Cubic Hf2CuPd from first principles

Hf2CuPd was modelled from Hf2MnRh (Fm-3m) by replacing Rh by Pd, then replacing Mn by Cu.

Method
Our DFT code relaxed the cell in PBEsol, with our DFT code's soft PAW datasets, plane waves to 420 eV, Gaussian smearing of 0.1 eV. That geometry also served for mTASK (VASP). A copy was also relaxed with the hybrid HSE06 (our DFT code) and the machine-learned potential PET-OMat-S.

Computing times, on virtual CPUs of a shared AMD EPYC server
Method | k-points | One run
PBEsol (our DFT code) | 12×12×12 | 62 s on 1 CPU
mTASK (VASP) | 12×12×12 | not given
r2SCAN (our DFT code) | 12×12×12 | 25 s on 1 CPU
HISS (our DFT code) | 10×10×10 | 29 s on 8 CPUs
HSE06 (our DFT code) | 10×10×10 | 28 s on 8 CPUs
PET-OMat-S | n/a | under 1 s on 1 CPU
One run is the wall time to compute the 4-atom cell from scratch, at fixed geometry with those k-points, plus any analysis of its bands, orbitals and charges, which differs between methods.

A machine-learned potential finds that this structure, once disturbed, distorts and gains at least 57 meV per atom. PBEsol: This metal's shear constants change too much with the k-mesh or smearing to give. The Fermi velocity is from interpolated bands, which at times puts it 10 to 20% too low. HSE06 tends to make a metal's bands too wide and its moments too large, so a GGA is often nearer to measurement. mTASK is a more strongly nonlocal form of the meta-GGA TASK, made for the gaps of low-dimensional materials. The density of states is a broadened average over interpolated bands, and can be 20% or more from the value at the Fermi level itself.

Structure
{"space_group": "Fm-3m (No. 225)", "abc_angstrom": [6.493, 6.493, 6.493], "angles": [90, 90, 90], "sites": [["Cu", "4a", 0, 0, 0], ["Pd", "4b", 0, 0, 0.5], ["Hf", "8c", 0.25, 0.25, 0.25]]}

Stability
At 0 K, PBEsol finds no imaginary vibration at the zone centre, though PET-OMat-S finds it unstable, with imaginary vibration in a supercell of 32 atoms (down to 43i cm⁻¹).

Properties
Property | PBEsol | HSE06 | PET-OMat-S | mTASK
Formation energy (eV/atom) | −0.342 | −0.343 | −0.343 | n/a
Volume per atom (Å³) | 17.11 | 17.77 | 17.74 | n/a
Bulk modulus (GPa) | 154 | 143 | 135 | n/a
Density of states at E_F (states/eV per atom) | 0.99 | 0.83 | n/a | 0.84
Highest phonon at Γ (cm⁻¹) | 141 | 135 | 129 | n/a
Mean Fermi velocity (10⁵ m/s) | 3.8 | 4.3 | n/a | 4.4

It has no band gap in PBEsol. It has none in HISS or HSE06 either.